Relaxed structures: AgSbCl2I2

In AgSbCl2I2, every Ag atom was replaced by Na, Cu or Au. Each began in the structure of AgSbCl2I2, and the atoms and the lattice relaxed within its symmetry.

NaSbCl2I2 (P3m1), held on the lattice of AgSbCl2I2, relaxed in PBE+D3(BJ) (GPAW):
{"group": "P3m1", "cell": {"a": 4.301, "c": 10.799}, "sites": [["Cl", "1a", 0, 0, 0.3719], ["Cl", "1c", "2/3", "1/3", 0.865], ["I", "1b", "1/3", "2/3", 0.167], ["I", "1b", "1/3", "2/3", 0.6444], ["Na", "1a", 0, 0, 0.9768], ["Sb", "1c", "2/3", "1/3", 0.4749]]}
